Relaxed structures: Ta4TiNbFe2

In Ta4TiNbFe2, every Nb atom was replaced by V or Cr. Each began in the structure of Ta4TiNbFe2, and the atoms and the lattice relaxed within its symmetry.

Ta4TiNbFe2 (P4/mmm), spin-polarized, relaxed in PBEsol (VASP) (doubtful):
{"group": "P4/mmm", "cell": {"a": 3.103, "c": 12.869}, "sites": [["Fe", "2h", 0.5, 0.5, 0.25], ["Nb", "1d", 0.5, 0.5, 0.5], ["Ta", "2g", 0, 0, 0.1341], ["Ta", "2g", 0, 0, 0.3659], ["Ti", "1c", 0.5, 0.5, 0]]}

Ta4TiNbFe2 (P4/mmm), spin-polarized, relaxed in r2SCAN (our DFT code) (doubtful):
{"group": "P4/mmm", "cell": {"a": 3.131, "c": 13.087}, "sites": [["Fe", "2h", 0.5, 0.5, 0.2504], ["Nb", "1d", 0.5, 0.5, 0.5], ["Ta", "2g", 0, 0, 0.1352], ["Ta", "2g", 0, 0, 0.3658], ["Ti", "1c", 0.5, 0.5, 0]]}

Ta4TiVFe2 (P4/mmm), relaxed in r2SCAN (our DFT code):
{"group": "P4/mmm", "cell": {"a": 3.069, "c": 12.868}, "sites": [["Fe", "2h", 0.5, 0.5, 0.2566], ["Ta", "2g", 0, 0, 0.1395], ["Ta", "2g", 0, 0, 0.3766], ["Ti", "1c", 0.5, 0.5, 0], ["V", "1d", 0.5, 0.5, 0.5]]}

Ta4TiCrFe2 (P4/mmm), spin-polarized, relaxed in r2SCAN (our DFT code) (doubtful):
{"group": "P4/mmm", "cell": {"a": 3.077, "c": 12.781}, "sites": [["Cr", "1d", 0.5, 0.5, 0.5], ["Fe", "2h", 0.5, 0.5, 0.2598], ["Ta", "2g", 0, 0, 0.1425], ["Ta", "2g", 0, 0, 0.381], ["Ti", "1c", 0.5, 0.5, 0]]}

Ta4TiCrFe2 (P4/mmm), held on the lattice of Ta4TiNbFe2, spin-polarized, relaxed in PBEsol (VASP) (doubtful):
{"group": "P4/mmm", "cell": {"a": 3.103, "c": 12.87}, "sites": [["Cr", "1d", 0.5, 0.5, 0.5], ["Fe", "2h", 0.5, 0.5, 0.2607], ["Ta", "2g", 0, 0, 0.1433], ["Ta", "2g", 0, 0, 0.3815], ["Ti", "1c", 0.5, 0.5, 0]]}

Ta4TiCrFe2 (P4/mmm), held on the lattice of Ta4TiNbFe2, spin-polarized, relaxed in r2SCAN (our DFT code) (doubtful):
{"group": "P4/mmm", "cell": {"a": 3.131, "c": 13.088}, "sites": [["Cr", "1d", 0.5, 0.5, 0.5], ["Fe", "2h", 0.5, 0.5, 0.2608], ["Ta", "2g", 0, 0, 0.1443], ["Ta", "2g", 0, 0, 0.3815], ["Ti", "1c", 0.5, 0.5, 0]]}
